Tetragonal Ta8NiPt3 from first principles

Ta8NiPt3 was derived from Ta2Ni (I4/mcm) by replacing 75% of the Ni by Pt in an ordered pattern.

The geometry is from r2SCAN (500 eV cutoff) under symmetry constraints. Values from PBEsol and the machine-learned potential PET-OMat-S follow a separate relaxation.

Computing times, on virtual CPUs of a shared AMD EPYC server
Method | k-points | One run
r2SCAN | 7×5×5 | 1.7 min on 1 CPU
PBEsol | 7×5×5 | 53 s on 1 CPU
r2SCAN (second run) | 7×5×5 | 52 s on 1 CPU
PET-OMat-S | n/a | under 1 s on 1 CPU
One run is the wall time to compute the 12-atom cell from scratch, at fixed geometry with those k-points, plus any analysis of its bands, orbitals and charges, which differs between methods.

The properties listed below are for a state with no moment on Ni. The density of states is a broadened average over interpolated bands, and can be 20% or more from the value at the Fermi level itself.

Formation energy (eV/atom): r2SCAN gives −0.417, PBEsol gives −0.385, PET-OMat-S gives −0.383
Volume per atom (Å³): r2SCAN gives 17.06, PBEsol gives 16.79, PET-OMat-S gives 17.24
Bulk modulus (GPa): r2SCAN gives 245, PBEsol gives 248, PET-OMat-S gives 224
Density of states within 0.4 eV of E_F (states/eV per atom): r2SCAN gives 0.72, PBEsol gives 0.78
Shear modulus (GPa): r2SCAN gives 109, PBEsol gives 105, PET-OMat-S gives 92
Debye temperature from elasticity (K): r2SCAN gives 328, PBEsol gives 322, PET-OMat-S gives 302

It has no band gap in r2SCAN, and the states at the Fermi level are mainly Ta d. The force field EAM disagrees on the shear modulus, giving 55 GPa.

At 0 K, PBEsol finds no imaginary vibration at the zone centre.

The crystal is tetragonal (P422). Its primitive cell in POSCAR format:
Ta8NiPt3
1.0
0 0 -5.0814
0 6.3464 0
6.3464 0 0
Pt Ni Ta
3 1 8
Direct
0.25 0 0
0.75 0.5 0.5
0.25 0.5 0.5
0.75 0 0
0.9912 0.1515 0.6595
0.5088 0.6595 0.1515
0.5088 0.3405 0.8485
0.9912 0.8485 0.3405
0.5088 0.1515 0.3405
0.9912 0.6595 0.8485
0.9912 0.3405 0.1515
0.5088 0.8485 0.6595